Relaxed structures: K3Sb

One point defect at a time was put into K3Sb: K vacancy (next to 4 K and 4 Sb); K vacancy (next to 8 K); Sb vacancy. The perfect cell has 32 atoms. Its lattice was held, and the atoms relaxed.

A neutral K vacancy (next to 4 K and 4 Sb) in K3Sb (Fm-3m), 32-atom cell, spin-polarized, relaxed in PBEsol (VASP):
{"group": "F-43m", "cell": {"a": 16.797}, "sites": [["K", "4a", 0, 0, 0], ["K", "4b", 0, 0, 0.5], ["K", "4c", 0.25, 0.25, 0.25], ["K", "16e", 0.1192, 0.1192, 0.3808], ["K", "16e", 0.1634, 0.1634, 0.8366], ["K", "24f", 0, 0, 0.2365], ["K", "24g", 0.0079, 0.25, 0.25], ["Sb", "16e", 0.1234, 0.1234, 0.6234], ["Sb", "16e", 0.1288, 0.1288, 0.1288]]}

A neutral K vacancy (next to 8 K) in K3Sb (Fm-3m), 32-atom cell, spin-polarized, relaxed in PBEsol (VASP):
{"group": "Fm-3m", "cell": {"a": 16.797}, "sites": [["K", "4a", 0, 0, 0], ["K", "24d", 0, 0.25, 0.25], ["K", "32f", 0.1158, 0.1158, 0.3842], ["K", "32f", 0.126, 0.126, 0.126], ["Sb", "8c", 0.25, 0.25, 0.25], ["Sb", "24e", 0, 0, 0.2435]]}

A neutral Sb vacancy in K3Sb (Fm-3m), 32-atom cell, spin-polarized, relaxed in PBEsol (VASP):
{"group": "Fm-3m", "cell": {"a": 16.797}, "sites": [["K", "8c", 0.25, 0.25, 0.25], ["K", "24e", 0, 0, 0.268], ["K", "32f", 0.1237, 0.1237, 0.1237], ["K", "32f", 0.1285, 0.1285, 0.3715], ["Sb", "4b", 0, 0, 0.5], ["Sb", "24d", 0, 0.25, 0.25]]}
